Magnetic moments of BaFe2F8 (I422)

The starting structure is that of CaCu2F8 (I422), with Cu replaced by Fe, and Ca replaced by Ba.

Method
VASP relaxed the atoms and the lattice in PBE+U, with PBE PAW potentials (F, Fe_pv, Ba_sv_GW), a 520 eV cutoff, Gaussian smearing of 0.05 eV, U = 5.3 eV on Fe d and 6×6×6 k-points along the computed cell's own vectors. r2SCAN was run once at that geometry, with no U, from the same starting spins. The spins are collinear and spin–orbit coupling is left out, so no moment has an orbital part. An atom's moment is the part within a sphere round it, so the atoms' moments needn't add up to the cell's. In a test, such moments on V to Ni lay typically 0.2 to 0.4 μB from measured ordered moments. In a test, a search of spin orders like the one below ended with antiparallel spins for three in four known antiferromagnets, and with parallel ones for seven in eight ferromagnets.

Computing times, on virtual CPUs of a shared Intel Xeon server
Method | k-points | Work | Runs | Total CPU time
PBE+U (VASP) | 6×6×6 | 1 cell of 11 atoms, relaxed | 8 | 2.9 h
r2SCAN (VASP) | 6×6×6 | 1 cell of 11 atoms, fixed geometry | 1 | 62 min
A total includes any relaxation, mostly from another method's geometry, and further runs for band edges, spin states, other properties or references, whose cells and meshes can differ.

A machine-learned potential finds that the relaxed structure, once disturbed, distorts and gains about 140 meV per atom or more. The PBE+U formation energy is against the pure elements, each relaxed by the same method but with no U on Fe. It includes the fitted corrections of Wang et al. (2021) that the Materials Project uses: −0.462 eV for each F and −2.256 eV for each Fe. In a test on known compounds, such values lay typically 0.05 eV per atom from measured enthalpies, and over 0.18 in one case of ten. It doesn't show whether the crystal is stable against other compounds.

Structure
The crystal is tetragonal (I422). Its 11-atom cell in POSCAR format:
BaFe2F8
1.0
-2.679 2.679 6.2347
2.679 -2.679 6.2347
2.679 2.679 -6.2347
F Fe Ba
8 2 1
Direct
0.6688 0.1619 0.128
0.4592 0.9661 0.128
0.8381 0.3312 0.872
0.3312 0.4592 0.4932
0.0339 0.5408 0.872
0.5408 0.6688 0.5068
0.1619 0.0339 0.4932
0.9661 0.8381 0.5068
0.75 0.25 0.5
0.25 0.75 0.5
0 0 0

Spin moments in μB, in the same order of atoms:
PBE+U: 0.09 0.09 0.09 −0.09 0.09 −0.09 −0.09 −0.09 4.40 −4.40 0.00
r2SCAN: 0.12 0.12 0.12 −0.12 0.12 −0.12 −0.12 −0.12 4.26 −4.26 0.00

Results
Property | Method and value
Net spin moment of the 11-atom cell | PBE+U gives 0.00 μB, r2SCAN gives 0.00 μB
Formation energy | PBE+U gives −2.918 eV/atom
Volume | PBE+U gives 16.27 Å³ per atom

In PBE+U the state given has antiparallel spins that cancel, and a gap at the computed k-points. Its spins started with sizes of 5 μB on Fe. The crystal was first relaxed from a start with parallel spins, and two other patterns of signs were then tried at that geometry. The lower lay 9 meV per atom of Fe below the first state, so it was relaxed in its turn and is the one given. The first had parallel spins, with a net moment of 10.00 μB for this cell. So small a difference leaves the true order open. The relaxation kept the symmetry of the atoms and their starting spins. Any distortions of under 0.02 Å were then averaged out.